Relaxed structures: W3MoS2Se6

A uniaxial stress strained W3MoS2Se6 along [1-100]. Positive strain is tensile. The atoms and the rest of the lattice relaxed, so that the only stress is the imposed one.

W3MoS2Se6 (P3m1), relaxed in PBE+D3(BJ) (VASP):
{"group": "P3m1", "cell": {"a": 3.247, "c": 25.212}, "sites": [["Mo", "1a", 0, 0, 0.8768], ["S", "1a", 0, 0, 0.6916], ["S", "1c", "2/3", "1/3", 0.937], ["Se", "1a", 0, 0, 0.0539], ["Se", "1a", 0, 0, 0.1887], ["Se", "1a", 0, 0, 0.5631], ["Se", "1c", "2/3", "1/3", 0.3083], ["Se", "1c", "2/3", "1/3", 0.4431], ["Se", "1c", "2/3", "1/3", 0.8094], ["W", "1a", 0, 0, 0.3758], ["W", "1c", "2/3", "1/3", 0.1214], ["W", "1c", "2/3", "1/3", 0.6309]]}

W3MoS2Se6 (P3m1), -1% uniaxial strain along [1-100], relaxed in PBE+D3(BJ) (VASP):
{"group": "Cm", "cell": {"a": 5.568, "b": 3.253, "c": 25.25, "beta": 90.0}, "sites": [["Mo", "2a", 0.4998, 0.5, 0.1233], ["S", "2a", 0.0011, 0, 0.3083], ["S", "2a", 0.1657, 0.5, 0.0629], ["Se", "2a", 0.001, 0, 0.9462], ["Se", "2a", 0.001, 0, 0.8112], ["Se", "2a", 0.001, 0, 0.437], ["Se", "2a", 0.1656, 0.5, 0.5568], ["Se", "2a", 0.1656, 0.5, 0.6917], ["Se", "2a", 0.1657, 0.5, 0.1907], ["W", "2a", 0.1668, 0.5, 0.8787], ["W", "2a", 0.1669, 0.5, 0.369], ["W", "2a", 0.4998, 0.5, 0.6242]]}

W3MoS2Se6 (P3m1), -2% uniaxial strain along [1-100], relaxed in PBE+D3(BJ) (VASP):
{"group": "Cm", "cell": {"a": 5.512, "b": 3.26, "c": 25.286, "beta": 90.0}, "sites": [["Mo", "2a", 0.4996, 0.5, 0.1232], ["S", "2a", 0.0022, 0, 0.3082], ["S", "2a", 0.1646, 0.5, 0.0629], ["Se", "2a", 0.0021, 0, 0.437], ["Se", "2a", 0.0021, 0, 0.9463], ["Se", "2a", 0.0021, 0, 0.8111], ["Se", "2a", 0.1644, 0.5, 0.5567], ["Se", "2a", 0.1645, 0.5, 0.6918], ["Se", "2a", 0.1647, 0.5, 0.1908], ["W", "2a", 0.1669, 0.5, 0.8787], ["W", "2a", 0.1672, 0.5, 0.369], ["W", "2a", 0.4996, 0.5, 0.6242]]}

W3MoS2Se6 (P3m1), -3% uniaxial strain along [1-100], relaxed in PBE+D3(BJ) (VASP):
{"group": "Cm", "cell": {"a": 5.455, "b": 3.268, "c": 25.318, "beta": 90.01}, "sites": [["Mo", "2a", 0.4991, 0.5, 0.8768], ["S", "2a", 0.0041, 0, 0.6919], ["S", "2a", 0.1631, 0.5, 0.9372], ["Se", "2a", 0.0032, 0, 0.0536], ["Se", "2a", 0.0033, 0, 0.189], ["Se", "2a", 0.0038, 0, 0.5629], ["Se", "2a", 0.1629, 0.5, 0.3081], ["Se", "2a", 0.163, 0.5, 0.4435], ["Se", "2a", 0.1632, 0.5, 0.8091], ["W", "2a", 0.1671, 0.5, 0.1213], ["W", "2a", 0.168, 0.5, 0.631], ["W", "2a", 0.4991, 0.5, 0.3758]]}

W3MoS2Se6 (P3m1), -3% uniaxial strain along [1-100], other dimensions held, relaxed in PBE+D3(BJ) (VASP):
{"group": "Cm", "cell": {"a": 5.455, "b": 3.247, "c": 25.212, "beta": 90.0}, "sites": [["Mo", "2a", 0.4993, 0.5, 0.8767], ["S", "2a", 0.0032, 0, 0.6924], ["S", "2a", 0.1638, 0.5, 0.9376], ["Se", "2a", 0.0026, 0, 0.0531], ["Se", "2a", 0.0026, 0, 0.1893], ["Se", "2a", 0.003, 0, 0.5625], ["Se", "2a", 0.1637, 0.5, 0.4439], ["Se", "2a", 0.1638, 0.5, 0.3077], ["Se", "2a", 0.164, 0.5, 0.8087], ["W", "2a", 0.1669, 0.5, 0.1212], ["W", "2a", 0.1676, 0.5, 0.6311], ["W", "2a", 0.4994, 0.5, 0.3758]]}
